Relaxed structures: Si4CGe3

In Si4CGe3, a fraction x of the Ge atoms was replaced by Sn. Every composition used one cell of 16 atoms with 6 of these sites, and the atoms and the lattice relaxed.

Si4CGe3 (P-4m2), relaxed in r2SCAN (VASP):
{"group": "P-4m2", "cell": {"a": 3.7, "c": 10.579}, "sites": [["C", "1d", 0, 0, 0.5], ["Ge", "1a", 0, 0, 0], ["Ge", "2f", 0.5, 0.5, 0.2713], ["Si", "2g", 0, 0.5, 0.4073], ["Si", "2g", 0, 0.5, 0.8639]]}

Si4CGe3 (P-4m2), relaxed in PBEsol (GPAW):
{"group": "P-4m2", "cell": {"a": 3.703, "c": 10.597}, "sites": [["C", "1d", 0, 0, 0.5], ["Ge", "1a", 0, 0, 0], ["Ge", "2f", 0.5, 0.5, 0.2728], ["Si", "2g", 0, 0.5, 0.4099], ["Si", "2g", 0, 0.5, 0.8631]]}

Si8C2SnGe5 (Fmm2), relaxed in PBEsol (GPAW):
{"group": "Fmm2", "cell": {"a": 7.432, "b": 7.509, "c": 21.472}, "sites": [["C", "8b", 0.25, 0.25, 0.2529], ["Ge", "4a", 0, 0, 0.3652], ["Ge", "4a", 0, 0, 0.6377], ["Ge", "4a", 0, 0, 0.8612], ["Ge", "8b", 0.25, 0.25, 0.4972], ["Si", "8c", 0, 0.2346, 0.5646], ["Si", "8c", 0, 0.2465, 0.2966], ["Si", "8d", 0.2437, 0, 0.7094], ["Si", "8d", 0.2447, 0, 0.9303], ["Sn", "4a", 0, 0, 0.1338]]}

Si4CSn2Ge (P-4m2), relaxed in r2SCAN (VASP):
{"group": "P-4m2", "cell": {"a": 3.842, "c": 11.244}, "sites": [["C", "1d", 0, 0, 0.5], ["Ge", "1a", 0, 0, 0], ["Si", "2g", 0, 0.5, 0.4171], ["Si", "2g", 0, 0.5, 0.8754], ["Sn", "2f", 0.5, 0.5, 0.2698]]}

Si4CSn2Ge (P-4m2), relaxed in PBEsol (GPAW):
{"group": "P-4m2", "cell": {"a": 3.816, "c": 11.255}, "sites": [["C", "1d", 0, 0, 0.5], ["Ge", "1a", 0, 0, 0], ["Si", "2g", 0, 0.5, 0.4228], ["Si", "2g", 0, 0.5, 0.8738], ["Sn", "2f", 0.5, 0.5, 0.2722]]}

Si8C2Sn5Ge (I-42m), unstable to distortion according to a learned potential, relaxed in PBEsol (GPAW):
{"group": "I-42m", "cell": {"a": 5.47, "c": 22.61}, "sites": [["C", "4e", 0, 0, 0.2508], ["Ge", "2b", 0, 0, 0.5], ["Si", "8i", 0.2372, 0.2372, 0.567], ["Si", "8i", 0.2425, 0.2425, 0.7875], ["Sn", "2a", 0, 0, 0], ["Sn", "8h", 0, 0.5, 0.1385]]}

Si4CSn3 (P-4m2), relaxed in r2SCAN (VASP):
{"group": "P-4m2", "cell": {"a": 3.932, "c": 11.481}, "sites": [["C", "1d", 0, 0, 0.5], ["Si", "2g", 0, 0.5, 0.421], ["Si", "2g", 0, 0.5, 0.8597], ["Sn", "1a", 0, 0, 0], ["Sn", "2f", 0.5, 0.5, 0.2788]]}

Si4CSn3 (P-4m2), relaxed in PBEsol (GPAW):
{"group": "P-4m2", "cell": {"a": 3.914, "c": 11.358}, "sites": [["C", "1d", 0, 0, 0.5], ["Si", "2g", 0, 0.5, 0.4306], ["Si", "2g", 0, 0.5, 0.8569], ["Sn", "1a", 0, 0, 0], ["Sn", "2f", 0.5, 0.5, 0.2836]]}
